Crystal record: TaMoAlC (P-6m2)

This crystal was derived from ZrMoAlC (P-6m2; itself made from Nb2AlC by substitution) by replacing Zr by Ta.

How was it computed?
We optimised the atoms and lattice with plane-wave r2SCAN in VASP, keeping the symmetry. For comparison we relaxed it with the machine-learned potential PET-OMat-S.

Computing times, on virtual CPUs of a shared Intel Xeon server
Method | k-points | One run
r2SCAN (VASP) | 13×13×3 | not given
r2SCAN (GPAW) | 13×13×3 | 2.3 min on 8 CPUs
TPSS (VASP) | 13×13×3 | not given
PET-OMat-S | n/a | under 1 s on 1 CPU
One run is the wall time to compute the 8-atom cell from scratch, at fixed geometry with those k-points, plus any analysis of its bands, orbitals and charges, which differs between methods.

The formation energy's elemental references include diamond-cubic C. The density of states is a broadened average over interpolated bands, and can be 20% or more from the value at the Fermi level itself.

What does the calculation predict?
Property | Method and value
Formation energy (eV/atom) | r2SCAN gives −0.395, PET-OMat-S gives −0.377
Volume per atom (Å³) | r2SCAN gives 13.80, PET-OMat-S gives 14.03
Bulk modulus (GPa) | PET-OMat-S gives 180
Density of states at E_F (states/eV per atom) | r2SCAN gives 0.40

It has no band gap in r2SCAN, and the states at the Fermi level are mainly Mo d and Ta d.

What is known of its stability?
At 0 K, PET-OMat-S finds no imaginary vibration in a supercell of 32 atoms.

Where are the atoms?
{"space_group": "P-6m2 (No. 187)", "abc_angstrom": [3.061, 3.061, 13.604], "angles": [90, 90, 120], "sites": [["C", "2g", 0, 0, 0.2563], ["Al", "1d", 0.3333, 0.6667, 0.5], ["Al", "1e", 0.6667, 0.3333, 0], ["Ta", "2h", 0.3333, 0.6667, 0.1636], ["Mo", "2i", 0.6667, 0.3333, 0.342]]}